Relaxed structures: HfWN

One point defect at a time was put into HfWN: Hf vacancy; W-on-Hf antisite. The perfect cell has 27 atoms. Its lattice was held, and the atoms relaxed.

HfWN (P3m1), relaxed in r2SCAN:
{"group": "P3m1", "cell": {"a": 3.123, "c": 4.825}, "sites": [["Hf", "1b", "1/3", "2/3", 0.2572], ["N", "1a", 0, 0, 0.9925], ["W", "1c", "2/3", "1/3", 0.7503]]}

HfWN (P3m1), relaxed in r2SCAN+SOC:
{"group": "P3m1", "cell": {"a": 3.12, "c": 4.828}, "sites": [["Hf", "1b", "1/3", "2/3", 0.2573], ["N", "1a", 0, 0, 0.9926], ["W", "1c", "2/3", "1/3", 0.75]]}

A neutral Hf vacancy in HfWN (P3m1), 27-atom cell, relaxed in r2SCAN:
{"group": "R3m", "cell": {"a": 9.369, "c": 14.476}, "sites": [["Hf", "3a", 0, 0, 0.3083], ["Hf", "3a", 0, 0, 0.9723], ["Hf", "18c", 0.0014, 0.3272, 0.6406], ["N", "9b", 0.1071, 0.5535, 0.5552], ["N", "9b", 0.1095, 0.5548, 0.8863], ["N", "9b", 0.1103, 0.2206, 0.5533], ["W", "9b", 0.2144, 0.1072, 0.4736], ["W", "9b", 0.2217, 0.4434, 0.4722], ["W", "9b", 0.2218, 0.4437, 0.8045]]}

A neutral Hf vacancy in HfWN (P3m1), 27-atom cell, relaxed in PBEsol:
{"group": "R3m", "cell": {"a": 9.334, "c": 14.382}, "sites": [["Hf", "3a", 0, 0, 0.3076], ["Hf", "3a", 0, 0, 0.9719], ["Hf", "18c", 0.0015, 0.3277, 0.6401], ["N", "9b", 0.1076, 0.5538, 0.5542], ["N", "9b", 0.1093, 0.2185, 0.5534], ["N", "9b", 0.1093, 0.5547, 0.8856], ["W", "9b", 0.2152, 0.1076, 0.4743], ["W", "9b", 0.2213, 0.4426, 0.4734], ["W", "9b", 0.2219, 0.4438, 0.8055]]}

A neutral Hf vacancy in HfWN (P3m1), 27-atom cell, relaxed in r2SCAN+SOC:
{"group": "R3m", "cell": {"a": 9.36, "c": 14.483}, "sites": [["Hf", "3a", 0, 0, 0.3082], ["Hf", "3a", 0, 0, 0.9724], ["Hf", "18c", 0.0014, 0.3272, 0.6406], ["N", "9b", 0.1072, 0.5536, 0.5554], ["N", "9b", 0.1095, 0.5548, 0.8864], ["N", "9b", 0.1103, 0.2206, 0.5534], ["W", "9b", 0.2144, 0.1072, 0.4735], ["W", "9b", 0.2216, 0.4432, 0.472], ["W", "9b", 0.2217, 0.4433, 0.8045]]}

A neutral W-on-Hf antisite in HfWN (P3m1), 27-atom cell, relaxed in r2SCAN:
{"group": "R3m", "cell": {"a": 9.369, "c": 14.476}, "sites": [["Hf", "3a", 0, 0, 0.3125], ["Hf", "3a", 0, 0, 0.9786], ["Hf", "18c", 0.0005, 0.3302, 0.6411], ["N", "9b", 0.0965, 0.5482, 0.2158], ["N", "9b", 0.1094, 0.5547, 0.5551], ["N", "9b", 0.1111, 0.2222, 0.2212], ["W", "3a", 0, 0, 0.6311], ["W", "9b", 0.1966, 0.0983, 0.8001], ["W", "9b", 0.2131, 0.1066, 0.4781], ["W", "9b", 0.2183, 0.1091, 0.1401]]}

A neutral W-on-Hf antisite in HfWN (P3m1), 27-atom cell, relaxed in PBEsol:
{"group": "R3m", "cell": {"a": 9.334, "c": 14.382}, "sites": [["Hf", "3a", 0, 0, 0.3102], ["Hf", "3a", 0, 0, 0.9763], ["Hf", "18c", 0.0008, 0.3309, 0.6407], ["N", "9b", 0.1013, 0.5507, 0.2166], ["N", "9b", 0.1099, 0.5549, 0.5534], ["N", "9b", 0.1105, 0.5553, 0.8872], ["W", "3a", 0, 0, 0.6343], ["W", "9b", 0.2063, 0.1032, 0.8027], ["W", "9b", 0.2153, 0.1077, 0.4773], ["W", "9b", 0.22, 0.11, 0.141]]}

A neutral W-on-Hf antisite in HfWN (P3m1), 27-atom cell, relaxed in r2SCAN+SOC:
{"group": "R3m", "cell": {"a": 9.36, "c": 14.483}, "sites": [["Hf", "3a", 0, 0, 0.3125], ["Hf", "3a", 0, 0, 0.9785], ["Hf", "18c", 0.0004, 0.3301, 0.6411], ["N", "9b", 0.0959, 0.548, 0.2157], ["N", "9b", 0.1092, 0.5546, 0.5552], ["N", "9b", 0.111, 0.5555, 0.888], ["W", "3a", 0, 0, 0.6312], ["W", "9b", 0.1962, 0.0981, 0.7999], ["W", "9b", 0.2131, 0.1065, 0.478], ["W", "9b", 0.2182, 0.1091, 0.1401]]}
